Relaxed structures: In3BiTe4

In In3BiTe4, every In atom was replaced by Cu, Ag or Tl. Each began in the structure of In3BiTe4, and the atoms and the lattice relaxed within its symmetry.

In3BiTe4 (I4/mmm), relaxed in r2SCAN+SOC:
{"group": "I4/mmm", "cell": {"a": 6.335, "c": 12.632}, "sites": [["Bi", "2a", 0, 0, 0], ["In", "2b", 0, 0, 0.5], ["In", "4d", 0, 0.5, 0.25], ["Te", "4c", 0, 0.5, 0], ["Te", "4e", 0, 0, 0.2552]]}

In3BiTe4 (I4/mmm), relaxed in HSE06:
{"group": "I4/mmm", "cell": {"a": 6.345, "c": 12.427}, "sites": [["Bi", "2a", 0, 0, 0], ["In", "2b", 0, 0, 0.5], ["In", "4d", 0, 0.5, 0.25], ["Te", "4c", 0, 0.5, 0], ["Te", "4e", 0, 0, 0.2504]]}

Cu3BiTe4 (I4/mmm), unstable to distortion according to a learned potential, relaxed in PBEsol:
{"group": "I4/mmm", "cell": {"a": 5.798, "c": 11.147}, "sites": [["Bi", "2a", 0, 0, 0], ["Cu", "2b", 0, 0, 0.5], ["Cu", "4d", 0, 0.5, 0.25], ["Te", "4c", 0, 0.5, 0], ["Te", "4e", 0, 0, 0.2696]]}

Cu3BiTe4 (I4/mmm), unstable to distortion according to a learned potential, relaxed in r2SCAN+SOC:
{"group": "I4/mmm", "cell": {"a": 5.887, "c": 11.305}, "sites": [["Bi", "2a", 0, 0, 0], ["Cu", "2b", 0, 0, 0.5], ["Cu", "4d", 0, 0.5, 0.25], ["Te", "4c", 0, 0.5, 0], ["Te", "4e", 0, 0, 0.2697]]}

Cu3BiTe4 (I4/mmm), unstable to distortion according to a learned potential, relaxed in HSE06:
{"group": "I4/mmm", "cell": {"a": 5.862, "c": 11.339}, "sites": [["Bi", "2a", 0, 0, 0], ["Cu", "2b", 0, 0, 0.5], ["Cu", "4d", 0, 0.5, 0.25], ["Te", "4c", 0, 0.5, 0], ["Te", "4e", 0, 0, 0.2673]]}

Ag3BiTe4 (I4/mmm), unstable to distortion according to a learned potential, relaxed in PBEsol:
{"group": "I4/mmm", "cell": {"a": 5.96, "c": 11.725}, "sites": [["Ag", "2b", 0, 0, 0.5], ["Ag", "4d", 0, 0.5, 0.25], ["Bi", "2a", 0, 0, 0], ["Te", "4c", 0, 0.5, 0], ["Te", "4e", 0, 0, 0.2605]]}

Ag3BiTe4 (I4/mmm), unstable to distortion according to a learned potential, relaxed in r2SCAN+SOC:
{"group": "I4/mmm", "cell": {"a": 6.056, "c": 11.948}, "sites": [["Ag", "2b", 0, 0, 0.5], ["Ag", "4d", 0, 0.5, 0.25], ["Bi", "2a", 0, 0, 0], ["Te", "4c", 0, 0.5, 0], ["Te", "4e", 0, 0, 0.2594]]}

Ag3BiTe4 (I4/mmm), unstable to distortion according to a learned potential, relaxed in HSE06:
{"group": "I4/mmm", "cell": {"a": 6.003, "c": 12.036}, "sites": [["Ag", "2b", 0, 0, 0.5], ["Ag", "4d", 0, 0.5, 0.25], ["Bi", "2a", 0, 0, 0], ["Te", "4c", 0, 0.5, 0], ["Te", "4e", 0, 0, 0.2559]]}

Tl3BiTe4 (I4/mmm), relaxed in r2SCAN+SOC:
{"group": "I4/mmm", "cell": {"a": 6.378, "c": 13.176}, "sites": [["Bi", "2a", 0, 0, 0], ["Te", "4c", 0, 0.5, 0], ["Te", "4e", 0, 0, 0.2424], ["Tl", "2b", 0, 0, 0.5], ["Tl", "4d", 0, 0.5, 0.25]]}

Tl3BiTe4 (I4/mmm), relaxed in HSE06:
{"group": "I4/mmm", "cell": {"a": 6.336, "c": 13.358}, "sites": [["Bi", "2a", 0, 0, 0], ["Te", "4c", 0, 0.5, 0], ["Te", "4e", 0, 0, 0.2349], ["Tl", "2b", 0, 0, 0.5], ["Tl", "4d", 0, 0.5, 0.25]]}

Ag3BiTe4 (I4/mmm), held on the lattice of In3BiTe4, relaxed in r2SCAN:
{"group": "I4/mmm", "cell": {"a": 6.306, "c": 12.749}, "sites": [["Ag", "2b", 0, 0, 0.5], ["Ag", "4d", 0, 0.5, 0.25], ["Bi", "2a", 0, 0, 0], ["Te", "4c", 0, 0.5, 0], ["Te", "4e", 0, 0, 0.2508]]}

Ag3BiTe4 (I4/mmm), held on the lattice of In3BiTe4, relaxed in PBEsol:
{"group": "I4/mmm", "cell": {"a": 6.237, "c": 12.563}, "sites": [["Ag", "2b", 0, 0, 0.5], ["Ag", "4d", 0, 0.5, 0.25], ["Bi", "2a", 0, 0, 0], ["Te", "4c", 0, 0.5, 0], ["Te", "4e", 0, 0, 0.2554]]}

Ag3BiTe4 (I4/mmm), held on the lattice of In3BiTe4, relaxed in r2SCAN+SOC:
{"group": "I4/mmm", "cell": {"a": 6.336, "c": 12.629}, "sites": [["Ag", "2b", 0, 0, 0.5], ["Ag", "4d", 0, 0.5, 0.25], ["Bi", "2a", 0, 0, 0], ["Te", "4c", 0, 0.5, 0], ["Te", "4e", 0, 0, 0.255]]}

Ag3BiTe4 (I4/mmm), held on the lattice of In3BiTe4, relaxed in HSE06:
{"group": "I4/mmm", "cell": {"a": 6.345, "c": 12.43}, "sites": [["Ag", "2b", 0, 0, 0.5], ["Ag", "4d", 0, 0.5, 0.25], ["Bi", "2a", 0, 0, 0], ["Te", "4c", 0, 0.5, 0], ["Te", "4e", 0, 0, 0.2524]]}
